Relaxed structures from a DFT study of Zr on Cu's site in Cu2O (Pn-3m)

They can include metastable forms and reference structures, such as a clean host or a free molecule. Learned potentials proposed many of the starting structures, and made any amorphous part.

A periodic cell (Cu35O18Zr, charge +3), relaxed in r2SCAN:
54
Lattice="0 -4.2466 -8.4931 -8.4931 0 4.2466 -4.2466 8.4931 0" pbc="T T T"
Zr -4.225 3.38 -7.644
O -3.283 1.492 -7.504
Cu -2.161 0.26 -6.522
Cu -4.344 -2.084 -6.372
Cu -6.585 4.344 -6.39
Cu -6.334 -0.022 -6.306
Cu -4.226 1.375 -5.663
O -5.163 3.244 -5.746
O -1.15 -0.946 -5.513
O -9.416 3.321 -5.412
O -5.362 -1.122 -5.165
Cu -6.261 2.254 -4.49
Cu -2.087 -2.048 -4.356
Cu -4.225 4.183 -4.374
Cu -8.439 0.137 -4.273
Cu -10.32 2.143 -4.306
Cu -8.341 4.33 -4.293
Cu -6.497 -2.191 -4.186
Cu -2.16 2.037 -4.23
Cu -4.261 -0.192 -3.989
O -7.289 1.231 -3.306
O -7.531 -3.355 -3.179
O -7.292 5.372 -3.188
O -3.17 0.997 -3.064
Cu -8.569 -2.079 -2.263
Cu -6.376 0.042 -2.204
Cu -8.443 2.157 -2.191
Cu -6.269 4.292 -2.096
Cu -10.42 4.397 -2.064
Cu -8.473 6.327 -2.128
Cu -4.251 6.412 -2.149
Cu -2.015 -0.005 -2.03
Cu -4.23 2.136 -2.05
O -5.396 -1.127 -1.141
O -9.564 3.101 -1.055
O -5.275 3.217 -0.98
O -5.186 7.471 -0.908
Cu -6.523 6.317 -0.191
Cu -8.57 0.02 -0.094
Cu -4.361 -0.005 -0.083
Cu -10.696 6.303 -0.062
Cu -6.405 2.133 0.017
Cu -2.204 2.248 -0.017
Cu -8.478 4.155 0.022
Cu -4.253 4.388 0.041
O -7.522 1.053 1.035
O -3.333 1.154 0.955
O -11.753 5.258 1.039
O -7.389 5.251 1.051
Cu -6.358 0.028 2.032
Cu -8.523 2.189 2.101
Cu -10.629 4.284 2.14
Cu -8.41 6.418 2.053
O -9.529 3.263 3.223

A periodic cell (Cu35O18Zr, charge +1), relaxed in r2SCAN:
54
Lattice="0 -4.2466 -8.4931 -8.4931 0 4.2466 -4.2466 8.4931 0" pbc="T T T"
Zr -5.044 4.219 -7.628
O -3.091 0.688 -7.406
Cu -4.032 -2.23 -6.465
Cu -6.337 -0.017 -6.381
Cu -1.971 -0.238 -6.296
Cu -4.15 1.786 -6.349
O -5.245 3.221 -5.776
Cu -7.131 4.225 -5.67
O -5.24 -1.182 -5.428
O -9.755 3.128 -5.198
O -0.935 -1.179 -5.11
Cu -6.295 2.183 -4.481
Cu -4.38 4.303 -4.472
Cu -6.421 -2.175 -4.384
Cu -4.219 -0.079 -4.34
Cu -8.332 0.139 -4.262
Cu -2.197 -2.206 -4.184
Cu -10.725 1.972 -4.171
Cu -8.798 4.247 -4.023
O -7.571 -3.224 -3.332
O -3.116 0.955 -3.264
O -7.251 1.189 -3.187
O -7.63 5.37 -3.062
Cu -4.183 2.094 -2.282
Cu -10.722 4.177 -2.227
Cu -8.192 -1.932 -2.056
Cu -6.32 0.07 -2.05
Cu -1.987 0.058 -2.092
Cu -8.412 2.193 -2.138
Cu -6.453 4.294 -2.121
Cu -4.285 6.393 -2.051
Cu -4.315 -2.029 -1.937
O -5.288 3.148 -1.259
O -9.579 3.219 -1.116
O -5.336 -0.947 -0.857
O -5.234 7.497 -0.89
Cu -2.028 2.329 -0.202
Cu -6.442 6.168 -0.2
Cu -10.573 2.061 -0.076
Cu -6.282 2.141 -0.067
Cu -4.182 4.021 -0.075
Cu -8.532 4.265 0.016
Cu -8.432 0.023 0.127
Cu -10.727 6.412 0.059
Cu -4.102 -0.034 0.221
O -2.647 0.987 0.969
O -11.886 5.303 0.992
O -7.351 1.174 1.085
O -7.471 5.325 1.12
Cu -8.426 2.327 2.044
Cu -10.677 4.362 2.014
Cu -6.363 0.031 2.138
Cu -8.54 6.407 2.229
O -9.45 3.474 3.063

A periodic cell (Cu35O18Zr, charge +2, atomic moments summing to 0.9 μB), relaxed in r2SCAN:
54
Lattice="0 -4.2466 -8.4931 -8.4931 0 4.2466 -4.2466 8.4931 0" pbc="T T T"
Zr -5.059 4.247 -7.633
O -3.109 0.749 -7.418
Cu -4.016 -2.218 -6.457
Cu -2.001 -0.181 -6.294
Cu -4.182 1.802 -6.338
O -5.262 3.256 -5.775
Cu -7.122 4.223 -5.657
O -5.22 -1.191 -5.415
O -9.705 3.125 -5.224
O -0.968 -1.152 -5.125
Cu -6.268 2.15 -4.501
Cu -4.359 4.294 -4.462
Cu -6.406 -2.178 -4.365
Cu -4.213 -0.063 -4.337
Cu -8.335 0.119 -4.266
Cu -2.193 -2.192 -4.176
Cu -10.675 1.973 -4.185
Cu -8.78 4.242 -4.035
O -7.575 -3.209 -3.307
O -3.116 0.974 -3.251
O -7.243 1.18 -3.214
O -7.616 5.358 -3.074
Cu -4.188 2.098 -2.257
Cu -8.408 2.174 -2.159
Cu -10.699 4.227 -2.203
Cu -8.231 -1.925 -2.052
Cu -1.999 0.042 -2.101
Cu -6.318 0.074 -2.06
Cu -6.444 4.29 -2.121
Cu -4.302 6.39 -2.063
Cu -4.325 -2.038 -1.958
O -5.294 3.151 -1.236
O -9.573 3.206 -1.136
O -5.342 -0.96 -0.874
O -5.243 7.494 -0.884
Cu -2.068 2.33 -0.161
Cu -6.443 6.181 -0.173
Cu -10.58 2.073 -0.08
Cu -6.29 2.132 -0.06
Cu -4.19 4.056 -0.081
Cu -8.536 4.25 0.009
Cu -8.436 0.016 0.129
Cu -10.726 6.403 0.052
Cu -4.114 -0.027 0.174
O -2.694 0.97 0.991
O -11.872 5.297 1.002
O -7.351 1.16 1.092
O -7.456 5.294 1.113
Cu -10.671 4.334 2.021
Cu -6.342 0.03 2.135
Cu -8.424 2.305 2.061
Cu -6.318 4.203 2.109
Cu -8.517 6.388 2.2
O -9.466 3.429 3.088

A periodic cell (Cu35O18Zr, charge +1), relaxed in r2SCAN:
54
Lattice="0 -4.2466 -8.4931 -8.4931 0 4.2466 -4.2466 8.4931 0" pbc="T T T"
O -3.212 0.927 -7.406
Cu -6.188 0.213 -6.437
Cu -2.118 -0.095 -6.316
Cu -4.184 2.07 -6.325
Cu -6.457 4.076 -6.18
Cu -4.392 -2.206 -6.143
O -0.944 -1.114 -5.311
O -9.425 2.892 -5.286
O -5.185 -0.84 -5.217
O -5.163 3.179 -5.224
Cu -8.174 -0.049 -4.754
Cu -2.021 -2.145 -4.214
Cu -4.071 0.184 -4.177
Cu -10.556 1.88 -4.242
Cu -6.321 2.101 -4.217
Cu -8.455 4.108 -4.25
Cu -6.253 -1.932 -4.146
Cu -4.106 4.215 -4.111
O -7.551 -3.182 -3.519
O -7.53 1.039 -3.268
O -7.372 5.245 -3.228
O -3.045 1.252 -3.077
Cu -10.733 4.234 -2.418
Cu -4.229 -2.109 -2.272
Cu -2.267 -0.242 -2.253
Cu -8.449 -2.244 -2.151
Cu -6.504 -0.044 -2.202
Cu -8.577 2.142 -2.223
Cu -6.373 4.119 -2.125
Cu -4.302 2.083 -1.997
Cu -4.069 6.391 -2.035
O -5.438 -1.184 -1.211
O -9.612 3.336 -1.243
O -0.805 -0.761 -1.139
O -5.487 3.013 -0.917
Cu -8.394 4.513 -0.45
Cu -6.114 6.568 -0.17
Cu -4.482 -0.224 0.043
Cu -10.616 6.261 0.027
Cu -8.431 -0.105 0.112
Cu -10.472 2.333 0.082
Cu -4.354 4.104 0.078
Cu -6.553 1.995 0.238
Cu -2.619 1.835 0.434
O -7.225 5.415 0.722
O -11.506 5.188 1.267
O -3.613 0.65 1.422
O -7.531 0.875 1.429
Cu -8.313 3.28 1.547
Cu -8.356 6.176 2.017
Cu -6.252 -0.323 2.102
Cu -10.538 3.999 2.389
Zr -8.628 1.221 3.242
O -9.895 2.717 3.677

A periodic cell (Cu79O40Zr, charge +3), relaxed in r2SCAN:
120
Lattice="4.2466 8.4931 8.4931 8.4931 -4.2466 8.4931 4.2466 8.4931 -8.4931" pbc="T T T"
Cu 4.265 8.398 -4.396
Cu 6.346 10.538 -4.259
Cu 6.327 6.28 -4.21
O 5.27 9.432 -3.241
O 5.323 5.211 -3.078
Cu 6.444 4.146 -2.077
Cu 4.255 6.332 -2.073
Cu 8.488 6.291 -2.136
Cu 6.35 8.421 -2.135
Cu 8.503 10.651 -2.066
Cu 6.434 12.723 -2.057
O 3.103 3.143 -1.051
O 7.448 7.39 -1.073
O 7.504 11.721 -0.935
Cu 2.029 2.035 -0.04
Cu 4.182 4.197 0.011
Cu 8.478 4.216 -0.026
Cu 6.369 6.327 -0.019
Cu 10.526 6.465 -0.014
Cu 8.47 8.518 -0.026
Cu 6.394 10.628 0.061
Cu 8.508 12.885 0.086
Zr 8.509 16.104 0.868
O 1.005 0.864 0.989
O 5.287 5.263 1.03
O 9.434 5.397 1.015
O 9.519 9.632 1.014
O 9.457 14.234 1.025
O 5.283 9.57 1.081
O 5.345 1.048 1.165
Cu 12.748 6.375 1.969
Cu 10.578 12.972 1.992
Cu 8.528 2.11 2.147
Cu 6.352 4.223 2.108
Cu 4.243 6.341 2.102
Cu 8.406 6.45 2.126
Cu 10.59 8.567 2.078
Cu 2.354 0.187 2.172
Cu 4.22 2.097 2.177
Cu 10.384 4.328 2.177
Cu 6.337 8.522 2.17
Cu 8.466 10.611 2.153
Cu 6.411 12.698 2.226
O 11.813 3.206 2.751
Cu 8.487 14.077 2.864
O 11.709 7.459 3.048
O 11.555 11.786 3.055
O 3.151 -1.135 3.22
O 3.148 3.169 3.217
O 7.43 3.178 3.176
O 7.403 7.488 3.263
O 7.406 11.574 3.316
Cu 10.677 2.24 4.01
Cu 10.68 6.379 4.122
Cu 8.567 4.226 4.169
Cu 12.769 8.451 4.189
Cu 10.606 10.66 4.184
Cu 12.705 12.712 4.179
Cu 4.226 -0.057 4.281
Cu 8.564 0.054 4.29
Cu 6.367 2.135 4.265
Cu 4.235 4.23 4.276
Cu 6.337 6.396 4.291
Cu 8.536 8.523 4.287
Cu 6.281 10.555 4.361
Cu 8.485 12.483 4.528
O 9.7 1.194 5.214
O 9.67 5.278 5.195
O 5.255 1.09 5.298
O 13.872 9.451 5.282
O 9.621 9.593 5.333
O 13.793 13.686 5.308
O 5.262 5.335 5.352
O 5.231 9.481 5.433
Cu 10.623 0.044 6.348
Cu 8.577 2.188 6.304
Cu 10.692 4.219 6.299
Cu 12.758 6.299 6.331
Cu 8.648 6.378 6.263
Cu 8.452 -2.078 6.394
Cu 6.343 0.05 6.358
Cu 6.373 4.29 6.386
Cu 4.231 6.481 6.381
Cu 6.436 8.464 6.376
Cu 10.696 8.496 6.355
Cu 12.829 10.5 6.37
Cu 8.498 10.593 6.421
Cu 14.903 12.724 6.436
O 7.399 -1.003 7.441
O 7.47 3.204 7.391
O 11.674 3.171 7.441
O 11.758 7.414 7.407
O 7.628 7.458 7.354
O 11.754 11.536 7.438
O 15.999 11.77 7.619
Cu 14.677 10.558 8.297
Cu 6.677 6.288 8.423
Cu 8.489 0.019 8.511
Cu 10.6 2.117 8.508
Cu 6.35 2.199 8.459
Cu 12.734 4.24 8.509
Cu 8.482 4.29 8.484
Cu 10.679 6.368 8.476
Cu 12.795 8.439 8.542
Cu 8.592 8.519 8.508
Cu 10.661 10.542 8.54
O 9.578 5.33 9.535
O 9.53 1.079 9.592
O 13.863 9.516 9.613
Cu 10.584 -0.011 10.637
Cu 8.421 2.179 10.578
Cu 10.608 4.235 10.61
Cu 8.494 6.343 10.625
Cu 12.738 6.372 10.682
Cu 10.658 8.463 10.71
O 11.678 3.164 11.664
O 11.716 7.424 11.802
Cu 10.658 2.073 12.733
Cu 12.689 4.2 12.803
Cu 10.618 6.323 12.8

A periodic cell (Cu79O40Zr, charge +1), relaxed in r2SCAN:
120
Lattice="4.2466 8.4931 8.4931 8.4931 -4.2466 8.4931 4.2466 8.4931 -8.4931" pbc="T T T"
Cu 6.335 6.494 -4.391
Cu 4.334 8.597 -4.351
Cu 6.34 10.672 -4.28
O 5.283 5.372 -3.365
O 5.323 9.607 -3.177
Cu 6.332 4.285 -2.305
Cu 2.305 4.437 -2.276
Cu 4.229 6.363 -2.205
Cu 6.408 12.662 -2.194
Cu 8.378 6.356 -2.111
Cu 6.354 8.503 -2.12
Cu 8.584 10.444 -2.086
O 3.336 3.294 -1.166
O 7.478 11.595 -1.142
O 7.335 7.404 -1.007
O 11.232 6.948 -0.492
Cu 8.5 12.676 -0.064
Cu 2.266 2.312 0.012
Cu 8.2 4.127 0.033
Cu 4.318 4.296 0.009
Cu 10.563 10.48 0.034
Cu 6.373 10.612 -0.04
Cu 6.256 6.38 0.082
Cu 8.38 8.459 0.101
Cu 9.992 6.15 0.54
O 0.94 1.129 0.713
O 5.256 1.143 1.008
O 5.251 9.582 1
O 9.58 13.733 0.982
O 5.252 5.322 1.213
O 9.437 9.539 1.169
O 8.921 5.005 1.484
Cu 2.03 0.118 1.875
Cu 8.499 2.116 1.989
Cu 4.161 2.201 2.043
Cu 8.578 14.869 2.006
Cu 12.757 6.284 2.1
Cu 10.62 12.694 2.09
Cu 10.398 4.172 2.225
Cu 4.159 6.428 2.196
Cu 10.488 8.443 2.224
Cu 6.186 8.557 2.203
Cu 8.332 10.594 2.219
Cu 6.234 4.145 2.253
Cu 8.057 6.321 2.432
O 11.84 3.32 2.984
O 3.105 -0.853 3.055
O 3.13 3.258 3.14
O 7.332 2.976 3.178
O 11.656 7.353 3.16
O 11.683 11.67 3.184
O 7.202 11.618 3.268
O 7.115 7.543 3.422
Cu 8.567 0.244 3.763
Cu 10.784 2.219 4.025
Cu 10.605 6.273 4.22
Cu 12.723 8.453 4.192
Cu 10.617 10.568 4.204
Cu 8.378 12.74 4.178
Cu 12.715 12.804 4.212
Cu 4.239 -0.012 4.261
Cu 6.357 1.906 4.326
Cu 8.392 4.059 4.257
Cu 4.191 4.238 4.293
Cu 8.378 8.507 4.34
Cu 6.163 6.338 4.448
Cu 6.186 10.564 4.455
O 9.663 1.151 4.999
O 9.542 5.147 5.224
O 13.844 9.489 5.238
O 9.603 9.481 5.295
O 13.755 13.866 5.306
O 5.411 0.786 5.454
O 5.202 5.184 5.518
O 5.136 9.494 5.659
Cu 8.625 -0.922 5.792
Cu 8.52 1.982 6.24
Cu 14.635 12.5 6.241
Cu 10.605 4.144 6.346
Cu 8.569 6.23 6.341
Cu 6.465 8.358 6.311
Cu 8.596 10.63 6.327
Cu 12.779 10.592 6.254
Cu 6.356 4.054 6.428
Cu 12.737 6.384 6.408
Cu 10.654 8.443 6.397
Cu 4.266 6.451 6.517
Cu 6.391 -0.305 6.661
O 11.617 11.642 7.216
O 7.454 2.944 7.424
O 11.653 3.097 7.441
O 7.544 7.333 7.4
O 16.062 12.049 7.431
Zr 8.294 -2.968 7.51
O 11.697 7.424 7.521
Cu 8.812 -0.018 7.926
Cu 6.458 6.259 8.432
Cu 12.841 8.558 8.428
Cu 10.585 10.618 8.367
Cu 15.019 10.858 8.425
Cu 10.518 2.057 8.475
Cu 8.441 4.117 8.469
Cu 12.671 4.234 8.473
Cu 10.564 6.354 8.519
Cu 8.504 8.489 8.466
O 13.955 9.683 9.388
O 9.385 0.971 9.466
O 9.403 5.311 9.516
Cu 10.5 -0.011 10.544
Cu 12.672 6.389 10.546
Cu 8.387 6.471 10.547
Cu 14.86 8.509 10.531
Cu 8.405 2.065 10.566
Cu 10.509 4.306 10.592
Cu 10.521 8.521 10.555
O 11.619 7.47 11.591
O 11.61 3.32 11.695
Cu 10.598 2.176 12.73
Cu 10.653 6.446 12.807
Cu 12.643 4.31 12.867

A periodic cell (Cu79O40Zr, charge +2, atomic moments summing to 0.9 μB), relaxed in r2SCAN:
120
Lattice="4.2466 8.4931 8.4931 8.4931 -4.2466 8.4931 4.2466 8.4931 -8.4931" pbc="T T T"
Cu 6.324 6.324 -4.335
Cu 6.247 10.581 -4.262
O 5.335 5.247 -3.218
O 5.152 9.497 -3.243
Cu 2.169 4.33 -2.18
Cu 4.272 6.372 -2.218
Cu 6.295 8.474 -2.202
Cu 8.351 10.586 -2.164
Cu 6.39 4.256 -2.069
Cu 8.579 6.403 -2.147
O 7.429 7.444 -1.157
O 3.141 3.198 -1.08
O 7.289 11.652 -1.109
O 7.463 3.28 -0.923
Cu 2.038 2.105 -0.078
Cu 6.417 6.369 -0.057
Cu 10.598 6.615 -0.119
Cu 8.546 8.407 -0.054
Cu 8.465 12.592 -0.061
Cu 4.253 4.247 -0.048
Cu 4.263 8.506 -0.031
Cu 6.285 10.579 0.001
Cu 6.337 2.197 0.062
Cu 8.626 4.24 0.153
O 0.881 1.038 0.933
Zr 11.893 4.24 0.874
O 10.022 5.198 1.014
O 5.328 5.327 0.994
O 9.618 9.457 1.012
O 9.644 13.499 1.02
O 5.26 1.09 1.071
O 5.298 9.508 1.122
Cu 2.056 -0.012 1.965
Cu 8.729 6.273 2.015
Cu 6.322 4.276 2.127
Cu 4.289 6.386 2.095
Cu 12.938 6.604 2.145
Cu 6.416 8.405 2.095
Cu 10.639 8.429 2.147
Cu 8.524 10.513 2.059
Cu 8.584 14.537 2.13
Cu 4.187 2.123 2.154
Cu 8.423 2.201 2.236
Cu 10.724 12.556 2.172
O 11.754 3.245 2.716
Cu 9.893 4.245 2.918
O 7.514 7.266 3.05
O 3.086 -1.082 3.067
O 7.488 11.662 3.064
O 3.125 3.167 3.243
O 7.276 3.22 3.3
O 11.67 7.387 3.268
O 11.756 11.592 3.346
Cu 10.738 2.176 3.989
Cu 12.602 4.26 4.082
Cu 4.129 -0.047 4.178
Cu 8.572 0.107 4.227
Cu 6.361 6.347 4.185
Cu 8.454 8.41 4.163
Cu 4.269 8.517 4.241
Cu 6.422 10.639 4.163
Cu 8.523 12.718 4.165
Cu 6.198 2.103 4.269
Cu 4.177 4.275 4.287
Cu 10.528 6.341 4.31
Cu 12.675 8.53 4.321
Cu 10.606 10.535 4.32
Cu 12.824 12.723 4.331
Cu 8.199 4.307 4.512
O 9.694 1.21 5.208
O 5.153 0.997 5.292
O 5.257 5.368 5.317
O 9.448 9.487 5.292
O 5.333 9.628 5.253
O 13.744 9.657 5.329
O 13.92 13.824 5.323
O 9.41 5.378 5.449
Cu 8.555 -1.969 6.266
Cu 6.372 0.072 6.307
Cu 8.565 2.187 6.313
Cu 6.332 8.544 6.347
Cu 6.309 4.275 6.39
Cu 10.579 4.294 6.379
Cu 12.659 6.353 6.362
Cu 4.269 6.466 6.421
Cu 10.558 8.488 6.376
Cu 14.777 8.561 6.375
Cu 8.431 10.598 6.352
Cu 15.032 12.792 6.382
Cu 8.365 6.452 6.501
Cu 12.742 10.697 6.478
O 11.733 3.221 7.329
O 7.539 -0.885 7.354
O 7.428 3.183 7.392
O 11.67 7.478 7.444
O 7.257 7.494 7.536
O 16.003 11.744 7.606
Cu 14.777 10.424 8.291
Cu 10.701 2.166 8.439
Cu 8.602 0.12 8.468
Cu 6.416 2.064 8.452
Cu 8.497 4.224 8.491
Cu 6.346 6.241 8.532
Cu 10.621 6.398 8.508
Cu 8.401 8.538 8.534
Cu 12.696 8.538 8.555
O 9.577 5.289 9.549
O 9.656 1.145 9.567
O 13.737 9.63 9.626
Cu 10.617 0.003 10.638
Cu 10.654 4.25 10.622
Cu 8.476 6.343 10.58
Cu 12.751 6.399 10.633
Cu 10.609 8.539 10.615
Cu 14.864 8.512 10.577
Cu 8.579 2.138 10.685
O 11.72 3.179 11.684
O 11.726 7.527 11.678
Cu 10.674 6.42 12.709
Cu 10.629 2.176 12.774

A periodic cell (Cu35O18Zr, charge +1), relaxed in r2SCAN:
54
Lattice="0 -4.2466 -8.4931 -8.4931 0 4.2466 -4.2466 8.4931 0" pbc="T T T"
O -3.436 1.397 -7.242
Cu -4.008 -2.272 -6.459
Cu -2.307 0.133 -6.345
Cu -4.435 2.342 -6.052
Cu -6.409 4.199 -6.105
O -5.223 -1.271 -5.416
O -1.168 -1.014 -5.317
O -9.527 3.04 -5.312
O -5.424 3.289 -4.824
Cu -6.342 -2.332 -4.371
Cu -2.206 -2.097 -4.254
Cu -4.288 -0.073 -4.324
Cu -8.526 4.19 -4.27
Cu -9.179 -0.004 -4.067
Cu -10.658 2.132 -4.142
Cu -6.505 2.009 -4.05
Cu -4.132 4.329 -3.987
O -7.586 -3.226 -3.258
O -3.208 1.01 -3.256
O -7.643 0.819 -3.243
O -7.52 5.313 -3.205
Cu -2.103 -0.207 -2.377
Cu -6.468 -0.119 -2.183
Cu -8.607 2.019 -2.189
Cu -4.286 -2.08 -2.141
Cu -4.106 2.214 -2.148
Cu -10.719 4.257 -2.124
Cu -6.404 4.325 -2.127
Cu -4.077 6.471 -2.001
Cu -8.345 -2.128 -1.85
O -5.173 3.385 -1.156
O -5.282 -0.992 -1.056
O -9.561 3.206 -1.11
O -5.208 7.607 -1.01
Cu -6.096 2.131 -0.181
Cu -8.402 -0.056 -0.113
Cu -4.052 0.039 -0.095
Zr -0.821 0.908 -0.044
Cu -10.616 2.124 -0.029
Cu -8.464 4.208 -0.006
Cu -4.433 4.643 0.019
Cu -10.548 6.366 0.011
Cu -6.299 6.457 0.047
Cu -2.768 2.961 0.084
O -7.092 0.92 0.768
O -2.734 0.987 0.902
O -7.336 5.249 1.034
O -11.446 5.335 1.267
Cu -8.147 2.023 1.811
Cu -6.152 -0.105 1.983
Cu -6.279 4.097 2.036
Cu -10.444 3.995 2.197
Cu -8.421 6.229 2.155
O -9.329 2.626 3.107

A periodic cell (Cu35O18Zr, charge +2, atomic moments summing to 0.9 μB), relaxed in r2SCAN:
54
Lattice="0 -4.2466 -8.4931 -8.4931 0 4.2466 -4.2466 8.4931 0" pbc="T T T"
Zr -4.244 3.342 -7.618
O -3.277 1.474 -7.55
Cu -2.182 0.271 -6.511
Cu -4.37 -2.085 -6.355
Cu -6.581 4.411 -6.4
Cu -6.287 -0.054 -6.285
O -5.205 3.265 -5.748
Cu -4.21 1.392 -5.625
O -1.159 -0.924 -5.491
O -9.337 3.267 -5.437
O -5.354 -1.162 -5.096
Cu -6.252 2.236 -4.455
Cu -4.233 4.133 -4.355
Cu -2.085 -2.048 -4.349
Cu -8.439 0.118 -4.25
Cu -10.312 2.131 -4.339
Cu -8.306 4.301 -4.304
Cu -6.518 -2.237 -4.182
Cu -2.151 2.056 -4.222
Cu -4.238 -0.221 -3.929
O -7.299 1.205 -3.274
O -7.578 -3.361 -3.162
O -7.289 5.365 -3.187
O -3.149 1.001 -3.038
Cu -8.605 -2.067 -2.256
Cu -6.405 0.008 -2.168
Cu -8.446 2.161 -2.186
Cu -4.219 6.434 -2.155
Cu -4.232 2.131 -2.051
Cu -6.264 4.268 -2.115
Cu -8.463 6.303 -2.102
Cu -1.992 0.047 -1.988
Cu -10.457 4.404 -2.045
O -5.389 -1.148 -1.119
O -9.557 3.12 -1.057
O -5.305 3.185 -0.983
O -5.167 7.482 -0.915
Cu -6.506 6.294 -0.228
Cu -8.553 -0.005 -0.068
Cu -4.368 0.003 -0.079
Cu -6.42 2.085 0.014
Cu -2.2 2.265 -0.014
Cu -8.449 4.141 0.012
Cu -10.702 6.288 -0.045
Cu -4.292 4.354 0.059
O -3.364 1.194 0.94
O -7.328 5.195 1.028
O -7.499 1.001 1.076
O -11.759 5.234 1.05
Cu -6.315 -0.036 2.041
Cu -8.339 6.36 2.03
Cu -8.503 2.146 2.128
Cu -10.621 4.269 2.145
O -9.509 3.253 3.219

A periodic cell (Cu35O18Zr, charge +3), relaxed in HSE06:
54
Lattice="0 -4.2466 -8.4931 -8.4931 0 4.2466 -4.2466 8.4931 0" pbc="T T T"
Zr -4.226 3.368 -7.627
O -3.272 1.501 -7.512
Cu -2.137 0.241 -6.538
Cu -4.332 -2.062 -6.38
Cu -6.577 4.364 -6.423
Cu -6.358 -0.041 -6.306
O -5.181 3.253 -5.757
Cu -4.231 1.385 -5.678
O -1.134 -0.95 -5.498
O -9.4 3.33 -5.416
O -5.349 -1.1 -5.172
Cu -6.288 2.269 -4.479
Cu -4.236 4.222 -4.396
Cu -2.08 -2.039 -4.339
Cu -8.442 0.117 -4.272
Cu -10.341 2.169 -4.339
Cu -8.352 4.344 -4.283
Cu -6.478 -2.211 -4.21
Cu -2.14 2.045 -4.211
Cu -4.26 -0.186 -3.992
O -7.308 1.217 -3.311
O -7.525 -3.377 -3.186
O -7.298 5.38 -3.181
O -3.172 0.997 -3.089
Cu -8.556 -2.093 -2.241
Cu -6.391 0.042 -2.195
Cu -8.429 2.152 -2.183
Cu -4.241 2.13 -2.078
Cu -6.279 4.278 -2.11
Cu -10.441 4.351 -2.055
Cu -8.472 6.334 -2.119
Cu -4.239 6.417 -2.134
Cu -2.024 0.015 -2.011
O -5.394 -1.124 -1.142
O -9.555 3.087 -1.051
O -5.275 3.216 -0.996
O -5.197 7.468 -0.876
Cu -8.553 0.022 -0.09
Cu -4.357 0.003 -0.092
Cu -6.514 6.304 -0.142
Cu -6.403 2.129 0.007
Cu -2.187 2.234 -0.021
Cu -8.486 4.149 0.024
Cu -4.249 4.391 0.022
Cu -10.692 6.326 -0.046
O -3.335 1.165 0.944
O -7.514 1.054 1.042
O -11.752 5.269 1.035
O -7.405 5.234 1.063
Cu -8.423 6.407 2.047
Cu -6.358 0.042 2.051
Cu -8.52 2.157 2.131
Cu -10.635 4.274 2.126
O -9.535 3.264 3.218

A periodic cell (Cu35O18Zr, charge +2, net moment 1 μB), relaxed in HSE06:
54
Lattice="0 -4.2466 -8.4931 -8.4931 0 4.2466 -4.2466 8.4931 0" pbc="T T T"
Zr -5.072 4.253 -7.633
O -3.091 0.739 -7.442
Cu -4.023 -2.212 -6.464
Cu -4.149 1.826 -6.397
Cu -2.002 -0.175 -6.293
O -5.208 3.264 -5.796
Cu -7.07 4.223 -5.684
O -5.23 -1.182 -5.411
O -9.687 3.144 -5.211
O -0.984 -1.134 -5.115
Cu -6.236 2.16 -4.485
Cu -4.341 4.289 -4.437
Cu -6.415 -2.171 -4.35
Cu -4.224 -0.073 -4.325
Cu -8.348 0.127 -4.273
Cu -10.667 1.98 -4.196
Cu -2.189 -2.162 -4.142
Cu -8.745 4.251 -4.033
O -7.596 -3.215 -3.279
O -3.135 0.986 -3.26
O -7.246 1.168 -3.224
O -7.592 5.357 -3.058
Cu -4.199 2.09 -2.252
Cu -8.419 2.15 -2.159
Cu -10.692 4.234 -2.183
Cu -2.038 0.029 -2.107
Cu -6.313 0.063 -2.086
Cu -6.435 4.258 -2.133
Cu -4.29 6.407 -2.052
Cu -4.338 -2.051 -1.974
Cu -8.29 -1.94 -2.046
O -5.296 3.139 -1.216
O -9.572 3.193 -1.137
O -5.346 -0.965 -0.893
O -5.272 7.494 -0.871
Cu -2.023 2.339 -0.157
Cu -10.595 2.089 -0.074
Cu -6.308 2.122 -0.052
Cu -4.204 4.073 -0.085
Cu -6.442 6.179 -0.118
Cu -8.541 4.237 0.005
Cu -8.44 0.028 0.112
Cu -4.101 -0.006 0.121
Cu -10.709 6.405 0.058
O -2.673 0.974 0.958
O -11.862 5.316 1.01
O -7.36 1.143 1.098
O -7.477 5.276 1.121
Cu -10.669 4.345 2.019
Cu -8.438 2.266 2.075
Cu -6.325 4.193 2.101
Cu -6.366 0.024 2.16
Cu -8.543 6.375 2.197
O -9.458 3.433 3.071

A periodic cell (Cu35O18Zr, charge +1), relaxed in HSE06:
54
Lattice="0 -4.2466 -8.4931 -8.4931 0 4.2466 -4.2466 8.4931 0" pbc="T T T"
O -3.202 0.935 -7.431
Cu -6.154 0.24 -6.452
Cu -2.091 -0.081 -6.357
Cu -4.159 2.1 -6.365
Cu -4.379 -2.219 -6.154
Cu -6.455 4.056 -6.194
O -0.963 -1.111 -5.315
O -5.153 -0.84 -5.249
O -9.403 2.907 -5.249
O -5.16 3.168 -5.242
Cu -8.178 -0.035 -4.673
Cu -2.032 -2.168 -4.246
Cu -6.249 -1.919 -4.205
Cu -4.087 0.199 -4.202
Cu -10.546 1.896 -4.236
Cu -6.308 2.112 -4.202
Cu -8.426 4.115 -4.211
Cu -4.131 4.211 -4.114
O -7.538 -3.148 -3.54
O -7.494 1.063 -3.221
O -7.355 5.263 -3.198
O -3.071 1.271 -3.125
Cu -10.73 4.27 -2.408
Cu -4.252 -2.125 -2.265
Cu -2.244 -0.15 -2.268
Cu -8.481 -2.19 -2.212
Cu -6.483 -0.035 -2.168
Cu -8.546 2.156 -2.18
Cu -6.345 4.145 -2.094
Cu -4.306 2.094 -2.013
Cu -4.099 6.386 -2.046
O -5.457 -1.22 -1.202
O -0.834 -0.755 -1.162
O -9.602 3.357 -1.241
O -5.474 3.005 -0.905
O -1.456 2.612 -0.604
Cu -8.408 4.513 -0.406
Cu -6.14 6.593 -0.16
Cu -4.495 -0.257 0.034
Cu -10.493 2.318 0.016
Cu -10.637 6.221 0.027
Cu -8.46 -0.105 0.12
Cu -4.332 4.105 0.058
Cu -6.513 1.947 0.242
Cu -2.626 1.711 0.414
O -7.239 5.427 0.739
O -11.536 5.176 1.27
O -3.646 0.603 1.432
O -7.521 0.848 1.433
Cu -8.262 3.298 1.613
Cu -8.368 6.194 2.026
Cu -6.241 -0.293 2.179
Cu -10.583 3.959 2.393
Zr -8.621 1.207 3.244
